Relaxed structures: ScVGe4

Films of ScVGe4 with (110) faces were cut to different thicknesses. Each has the bulk's composition, and bare surfaces. Indices refer to the conventional cell of the ordered crystal (F222). The in-plane lattice was held at the bulk's, and all atoms relaxed.

The (110) surface of ScVGe4 (F222), 4.4 Å film, relaxed in PBE (GPAW):
12
Lattice="5.049 0 0 0 8.9253 0 0 0 16.6695" pbc="T T F"
Ge 4.143 4.794 6.94
Ge 1.835 6.179 6.956
Sc 1.256 0.129 7.247
Ge 1.406 2.815 7.341
Ge 3.778 8.412 7.331
V 3.856 2.216 7.929
V 5.046 6.679 8.741
Ge 0.074 3.949 9.339
Ge 2.447 7.277 9.328
Sc 2.597 4.592 9.422
Ge 4.759 0.331 9.729
Ge 2.018 1.716 9.713

The (110) surface of ScVGe4 (F222), 6.6 Å film, relaxed in PBE (GPAW):
18
Lattice="5.049 0 0 0 8.9253 0 0 0 18.8684" pbc="T T F"
Ge 2.739 4.159 6.393
Ge 0.033 6.817 6.354
Ge 2.25 6.528 7.679
Ge 3.844 8.578 7.753
Ge 1.25 2.611 7.961
Ge 4.859 4.673 7.953
Sc 1.282 0.077 8.286
V 3.754 2.215 8.257
Sc 2.569 4.578 9.434
V 0.044 6.666 9.434
Sc 3.855 0.077 10.582
V 1.383 2.215 10.611
Ge 3.887 2.611 10.908
Ge 0.278 4.673 10.915
Ge 1.293 8.578 11.115
Ge 2.887 6.528 11.19
Ge 2.398 4.159 12.475
Ge 0.055 6.817 12.515

The (110) surface of ScVGe4 (F222), 8.8 Å film, relaxed in PBE (GPAW):
24
Lattice="5.049 0 0 0 8.9253 0 0 0 21.0674" pbc="T T F"
Ge 4.818 7.027 6.518
Ge 1.561 3.074 6.731
Sc 1.274 0.3 7.126
V 3.913 2.391 7.679
Ge 4.841 4.806 7.689
Ge 2.326 6.788 7.74
Ge 3.846 8.853 8.36
Ge 1.121 2.184 9.037
Sc 2.535 4.546 9.244
V 0.083 6.794 9.44
Ge 1.3 0.002 10.265
Ge 3.725 2.324 10.291
Ge 0.072 4.465 10.802
Ge 2.696 6.787 10.776
V 1.289 2.331 11.627
Sc 3.886 0.083 11.824
Ge 0.252 6.646 12.031
Ge 2.575 4.39 12.707
Ge 4.095 2.325 13.328
Ge 1.58 0.344 13.378
V 2.508 6.854 13.388
Sc 0.098 4.763 13.941
Ge 4.86 7.537 14.337
Ge 1.603 2.564 14.55
